Relaxed structures: Ca6PBiCl6

One point defect at a time was put into Ca6PBiCl6: Cl vacancy (site 2 of 3); P-on-Cl antisite (site 3 of 3); Cu interstitial. The perfect cell has 28 atoms. Its lattice was held, and the atoms relaxed.

A neutral Cl vacancy (site 2 of 3) in Ca6PBiCl6 (P4/mmm), 28-atom cell, spin-polarized, relaxed in PBE (VASP):
{"group": "I4/mmm", "cell": {"a": 8.329, "c": 23.452}, "sites": [["Bi", "4c", 0, 0.5, 0], ["Ca", "8f", 0.25, 0.25, 0.25], ["Ca", "8g", 0, 0.5, 0.1323], ["Ca", "8h", 0.2459, 0.2459, 0.5], ["Cl", "2b", 0, 0, 0.5], ["Cl", "4e", 0, 0, 0.2494], ["Cl", "16m", 0.2488, 0.2488, 0.3718], ["P", "4d", 0, 0.5, 0.25]]}

A neutral P-on-Cl antisite (site 3 of 3) in Ca6PBiCl6 (P4/mmm), 28-atom cell, spin-polarized, relaxed in PBE (VASP):
{"group": "I4/mmm", "cell": {"a": 8.329, "c": 23.452}, "sites": [["Bi", "4d", 0, 0.5, 0.25], ["Ca", "8f", 0.25, 0.25, 0.25], ["Ca", "8g", 0, 0.5, 0.1177], ["Ca", "8h", 0.2498, 0.2498, 0.5], ["Cl", "2a", 0, 0, 0], ["Cl", "4e", 0, 0, 0.2509], ["Cl", "16m", 0.2474, 0.2474, 0.1238], ["P", "2b", 0, 0, 0.5], ["P", "4c", 0, 0.5, 0]]}

A neutral Cu interstitial in Ca6PBiCl6 (P4/mmm), 28-atom cell, relaxed in PBE (VASP):
29
Lattice="-5.8893 5.8893 0 -5.8893 -5.8893 0 5.8893 0 11.7259" pbc="T T T"
Ca -2.911 -0.071 0.064
Ca -6.028 2.819 0.269
Ca -5.46 -3.032 0.387
Cl -3.15 2.545 0.392
Cu -8.861 0.058 0.799
Cl -2.948 -0.098 2.902
Cl -5.951 2.94 3.041
Cl -5.876 -2.943 3.081
Ca -6.035 0.003 3.105
Ca 0.088 -0.018 3.106
Cl -8.857 0.181 3.218
Ca -2.954 0.133 5.709
Ca -5.861 -2.838 5.893
Cl -2.958 -2.817 5.919
Ca -0.044 -2.834 5.861
P -5.907 0.098 5.859
P -0.002 0.101 5.862
Cl -2.955 3.07 5.868
Ca -2.954 -5.793 5.954
Cl -2.951 0.441 8.443
Ca 0.055 0.239 8.59
Ca -5.926 0.278 8.584
Cl -0.452 -2.769 8.729
Cl 0.474 3.092 8.801
Cl 2.953 0.131 8.86
Ca -2.912 -1.696 10.043
Cl 3.044 -2.723 11.511
Bi -0.459 -0.173 11.659
Bi -5.485 -0.102 11.654
